Relaxed structures: InGaAlP3

In InGaAlP3, every P atom was replaced by As or Sb. Each began in the structure of InGaAlP3, and the atoms and the lattice relaxed within its symmetry.

InGaAlP3 (Imm2), relaxed in r2SCAN (our DFT code):
{"group": "Imm2", "cell": {"a": 3.958, "b": 3.965, "c": 16.881}, "sites": [["Al", "2a", 0, 0, 0.3375], ["Ga", "2a", 0, 0, 0.9957], ["In", "2a", 0, 0, 0.6666], ["P", "2b", 0, 0.5, 0.2598], ["P", "2b", 0, 0.5, 0.574], ["P", "2b", 0, 0.5, 0.9165]]}

InGaAlP3 (Imm2), relaxed in LDA (CP2K):
{"group": "Imm2", "cell": {"a": 3.921, "b": 3.929, "c": 16.697}, "sites": [["Al", "2a", 0, 0, 0.3374], ["Ga", "2a", 0, 0, 0.9958], ["In", "2a", 0, 0, 0.6665], ["P", "2b", 0, 0.5, 0.2597], ["P", "2b", 0, 0.5, 0.5741], ["P", "2b", 0, 0.5, 0.9165]]}

InGaAlAs3 (Imm2), relaxed in r2SCAN (our DFT code):
{"group": "Imm2", "cell": {"a": 4.105, "b": 4.112, "c": 17.484}, "sites": [["Al", "2a", 0, 0, 0.3372], ["As", "2b", 0, 0.5, 0.2594], ["As", "2b", 0, 0.5, 0.5746], ["As", "2b", 0, 0.5, 0.9163], ["Ga", "2a", 0, 0, 0.9959], ["In", "2a", 0, 0, 0.6667]]}

InGaAlAs3 (Imm2), relaxed in LDA (CP2K):
{"group": "Imm2", "cell": {"a": 4.072, "b": 4.08, "c": 17.3}, "sites": [["Al", "2a", 0, 0, 0.3371], ["As", "2b", 0, 0.5, 0.2593], ["As", "2b", 0, 0.5, 0.5748], ["As", "2b", 0, 0.5, 0.9163], ["Ga", "2a", 0, 0, 0.996], ["In", "2a", 0, 0, 0.6666]]}

InGaAlSb3 (Imm2), relaxed in r2SCAN (our DFT code):
{"group": "Imm2", "cell": {"a": 4.442, "b": 4.448, "c": 18.877}, "sites": [["Al", "2a", 0, 0, 0.3367], ["Ga", "2a", 0, 0, 0.9967], ["In", "2a", 0, 0, 0.6663], ["Sb", "2b", 0, 0.5, 0.2574], ["Sb", "2b", 0, 0.5, 0.5758], ["Sb", "2b", 0, 0.5, 0.917]]}

InGaAlSb3 (Imm2), relaxed in LDA (CP2K):
{"group": "Imm2", "cell": {"a": 4.386, "b": 4.394, "c": 18.606}, "sites": [["Al", "2a", 0, 0, 0.3367], ["Ga", "2a", 0, 0, 0.9968], ["In", "2a", 0, 0, 0.6663], ["Sb", "2b", 0, 0.5, 0.2573], ["Sb", "2b", 0, 0.5, 0.5759], ["Sb", "2b", 0, 0.5, 0.9171]]}

InGaAlAs3 (Imm2), held on the lattice of InGaAlP3, relaxed in r2SCAN (our DFT code):
{"group": "Imm2", "cell": {"a": 3.958, "b": 3.965, "c": 16.881}, "sites": [["Al", "2a", 0, 0, 0.3373], ["As", "2b", 0, 0.5, 0.2599], ["As", "2b", 0, 0.5, 0.5741], ["As", "2b", 0, 0.5, 0.9164], ["Ga", "2a", 0, 0, 0.9957], ["In", "2a", 0, 0, 0.6666]]}

InGaAlAs3 (Imm2), held on the lattice of InGaAlP3, relaxed in LDA (CP2K):
{"group": "Imm2", "cell": {"a": 3.921, "b": 3.929, "c": 16.697}, "sites": [["Al", "2a", 0, 0, 0.3373], ["As", "2b", 0, 0.5, 0.26], ["As", "2b", 0, 0.5, 0.5742], ["As", "2b", 0, 0.5, 0.9162], ["Ga", "2a", 0, 0, 0.9956], ["In", "2a", 0, 0, 0.6667]]}
